Relaxed structures: NbSBr2

In NbSBr2, every Br atom was replaced by Cl or I. Each began in the structure of NbSBr2, and the atoms and the lattice relaxed within its symmetry.

NbSBr2 (C2), relaxed in LDA (GPAW):
{"group": "C2", "cell": {"a": 12.328, "b": 4.793, "c": 6.914, "beta": 106.82}, "sites": [["Br", "4c", 0.1473, 0.0572, 0.075], ["Br", "4c", 0.1713, 0.0465, 0.5898], ["Nb", "4c", 0.0004, 0.9793, 0.2816], ["S", "4c", 0.001, 0.5278, 0.2617]]}

NbSCl2 (C2), relaxed in rev-vdW-DF2 (VASP):
{"group": "C2", "cell": {"a": 11.665, "b": 4.928, "c": 6.714, "beta": 107.28}, "sites": [["Cl", "4c", 0.149, 0.0534, 0.0768], ["Cl", "4c", 0.1707, 0.0441, 0.588], ["Nb", "4c", 0.0002, 0.9773, 0.7221], ["S", "4c", 0.0009, 0.536, 0.7471]]}

NbSCl2 (C2), relaxed in r2SCAN+D3(BJ) (VASP):
{"group": "C2", "cell": {"a": 11.702, "b": 4.947, "c": 6.709, "beta": 107.21}, "sites": [["Cl", "4c", 0.1477, 0.0534, 0.0761], ["Cl", "4c", 0.1696, 0.044, 0.5875], ["Nb", "4c", 0.0001, 0.9746, 0.7212], ["S", "4c", 0.0008, 0.5389, 0.7474]]}

NbSI2 (C2), relaxed in rev-vdW-DF2 (VASP):
{"group": "C2", "cell": {"a": 14.209, "b": 4.812, "c": 7.558, "beta": 106.08}, "sites": [["I", "4c", 0.138, 0.0567, 0.07], ["I", "4c", 0.1649, 0.0484, 0.5888], ["Nb", "4c", 0.0008, 0.9808, 0.2889], ["S", "4c", 0.0016, 0.525, 0.2728]]}

NbSI2 (C2), relaxed in r2SCAN+D3(BJ) (VASP):
{"group": "C2", "cell": {"a": 14.345, "b": 4.833, "c": 7.553, "beta": 105.95}, "sites": [["I", "4c", 0.1365, 0.056, 0.0698], ["I", "4c", 0.1626, 0.0475, 0.5874], ["Nb", "4c", 0.0007, 0.9785, 0.2892], ["S", "4c", 0.0013, 0.5289, 0.2713]]}

NbSI2 (C2), relaxed in LDA (GPAW):
{"group": "C2", "cell": {"a": 13.843, "b": 4.729, "c": 7.436, "beta": 106.27}, "sites": [["I", "4c", 0.139, 0.0585, 0.0706], ["I", "4c", 0.1672, 0.0488, 0.5903], ["Nb", "4c", 0.0009, 0.9815, 0.2885], ["S", "4c", 0.0019, 0.522, 0.2743]]}

NbSI2 (C2), held on the lattice of NbSBr2, relaxed in HSE06+D3 (VASP):
{"group": "C2", "cell": {"a": 13.032, "b": 4.91, "c": 6.992, "beta": 106.31}, "sites": [["I", "4c", 0.1511, 0.0631, 0.0766], ["I", "4c", 0.1766, 0.0556, 0.595], ["Nb", "4c", 0.0007, 0.9647, 0.2865], ["S", "4c", 0.0014, 0.5275, 0.2628]]}

NbSI2 (C2), held on the lattice of NbSBr2, relaxed in rev-vdW-DF2 (VASP):
{"group": "C2", "cell": {"a": 12.626, "b": 4.894, "c": 7.035, "beta": 106.7}, "sites": [["I", "4c", 0.1569, 0.0631, 0.0777], ["I", "4c", 0.1824, 0.0597, 0.5974], ["Nb", "4c", 0.001, 0.967, 0.2852], ["S", "4c", 0.002, 0.5211, 0.2629]]}

NbSI2 (C2), held on the lattice of NbSBr2, relaxed in r2SCAN+D3(BJ) (VASP):
{"group": "C2", "cell": {"a": 12.668, "b": 4.922, "c": 7.024, "beta": 106.63}, "sites": [["I", "4c", 0.1558, 0.0621, 0.0774], ["I", "4c", 0.1809, 0.0583, 0.5965], ["Nb", "4c", 0.0009, 0.9649, 0.2856], ["S", "4c", 0.0017, 0.5255, 0.2617]]}
